Relaxed structures: InAlSb2

One point defect at a time was put into InAlSb2: Sb-on-Al antisite; Sb vacancy (next to 1 Al and 3 In). The perfect cell has 28 atoms. Its lattice was held, and the atoms relaxed.

A neutral Sb-on-Al antisite in InAlSb2 (R3m), 28-atom cell, relaxed in PBE (VASP):
{"group": "R3", "cell": {"a": 12.025, "c": 22.285}, "sites": [["Al", "9b", 0.0409, 0.2309, 0.6677], ["Al", "9b", 0.142, 0.7058, 0.9989], ["In", "3a", 0, 0, 0.4991], ["In", "9b", 0.0488, 0.2417, 0.1654], ["In", "9b", 0.1393, 0.7155, 0.4997], ["Sb", "3a", 0, 0, 0.0046], ["Sb", "3a", 0, 0, 0.3709], ["Sb", "3a", 0, 0, 0.8746], ["Sb", "9b", 0.0471, 0.2364, 0.5475], ["Sb", "9b", 0.0553, 0.2657, 0.038], ["Sb", "9b", 0.1401, 0.7092, 0.3713], ["Sb", "9b", 0.1449, 0.714, 0.8783]]}

A neutral Sb vacancy (next to 1 Al and 3 In) in InAlSb2 (R3m), 28-atom cell, spin-polarized, relaxed in PBE (VASP):
{"group": "R3", "cell": {"a": 12.025, "c": 22.285}, "sites": [["Al", "3a", 0, 0, 0.5942], ["Al", "9b", 0.0496, 0.2364, 0.2336], ["Al", "9b", 0.139, 0.7118, 0.5708], ["In", "3a", 0, 0, 0.0694], ["In", "9b", 0.0575, 0.2434, 0.7417], ["In", "9b", 0.1789, 0.1452, 0.4048], ["Sb", "3a", 0, 0, 0.9397], ["Sb", "9b", 0.0478, 0.2422, 0.6101], ["Sb", "9b", 0.0667, 0.2533, 0.113], ["Sb", "9b", 0.138, 0.7269, 0.4496], ["Sb", "9b", 0.1479, 0.7154, 0.9416]]}
